Relaxed structures: TiVSi4

Films of TiVSi4 with (010) faces were cut to different thicknesses. Each has the bulk's composition, and bare surfaces. Indices refer to the conventional cell of the ordered crystal (Amm2). The in-plane lattice was held at the bulk's, and all atoms relaxed.

The (010) surface of TiVSi4 (Amm2), 3.5 Å film, relaxed in PBEsol (GPAW):
12
Lattice="13.0434 0 0 0 3.5568 0 0 0 14.7271" pbc="T T F"
Si 0.644 1.778 5.979
Si 11.977 0 6.189
Si 3.599 0 6.407
Ti 5.504 1.778 6.642
Si 9.609 1.778 6.821
V 7.797 0 7.211
V 1.276 0 7.516
Si 3.087 1.778 7.906
Ti 12.026 1.778 8.085
Si 10.121 0 8.32
Si 5.455 0 8.538
Si 7.166 1.778 8.748
